La2Y3LiS8 (P1)

La2Y3LiS8 was derived from La5AgS8 (I-4) by replacing Ag by Li, then replacing 60% of the La by Y in an ordered pattern.

r2SCAN: meta-GGA DFT (our DFT code), gave the structure
HSE06: hybrid DFT (VASP), relaxed for itself
PBEsol: plane-wave DFT (our DFT code), relaxed for itself

Computing times, on virtual CPUs of a shared AMD EPYC server
Method | k-points | One run
r2SCAN (our DFT code) | 4×4×4 | 2.1 min on 1 CPU
PBEsol (our DFT code) | 4×4×4 | 85 s on 1 CPU
r2SCAN+SOC (our DFT code) | 4×4×4 | 2.6 min on 2 CPUs
DD-r2SCANH (VASP) | 2×2×2 | not given
HSE06 (VASP) | 2×2×2 | not given
One run is the wall time to compute the 14-atom cell from scratch, at fixed geometry with those k-points, plus any analysis of its bands, orbitals and charges, which differs between methods. One run of DD-r2SCANH (VASP) leaves out the run for its permittivity. Semilocal runs correct the energies, forces and stresses of HSE06 (VASP) for a coarse k-mesh, and a single run's time leaves them out.

The formation energy's elemental references include the S8 molecule. The HSE06 k-mesh is coarse, which can put its gap about 0.05 eV off.

The crystal is triclinic, P1 (No. 1), with a = 7.250 Å, b = 7.352 Å, c = 7.388 Å, α = 109.0°, β = 109.6°, γ = 108.8°. Its sites are S (0.254, 0.001, 0.371), (0.992, 0.385, 0.253), (0.653, 0.887, 0.630), (0.122, 0.729, 0.744), (0.497, 0.408, 0.265), (0.613, 0.863, 0.114), (0.149, 0.256, 0.744), (0.760, 0.515, 0.889); Li (0.957, 0.940, 0.995); La (0.749, 0.250, 0.498), (0.503, 0.125, 0.883); Y (0.885, 0.762, 0.390), (0.236, 0.619, 0.112), (0.379, 0.510, 0.612).

Property | Method and value
Band gap (eV) | r2SCAN gives 2.32, HSE06 gives 2.80, PBEsol gives 1.76
Formation energy (eV/atom) | r2SCAN gives −2.343, HSE06 gives −2.234, PBEsol gives −2.110
Volume per atom (Å³) | r2SCAN gives 21.91, HSE06 gives 21.56, PBEsol gives 20.78
Mean static permittivity | r2SCAN gives 34.9, PBEsol gives 25.2

In r2SCAN the valence edge is mainly S p; the conduction edge is mainly La d and Y d. mBEEF in the program VASP has no result, as its relaxation didn't settle in 14 steps.

At 0 K, r2SCAN finds no imaginary vibration at the zone centre.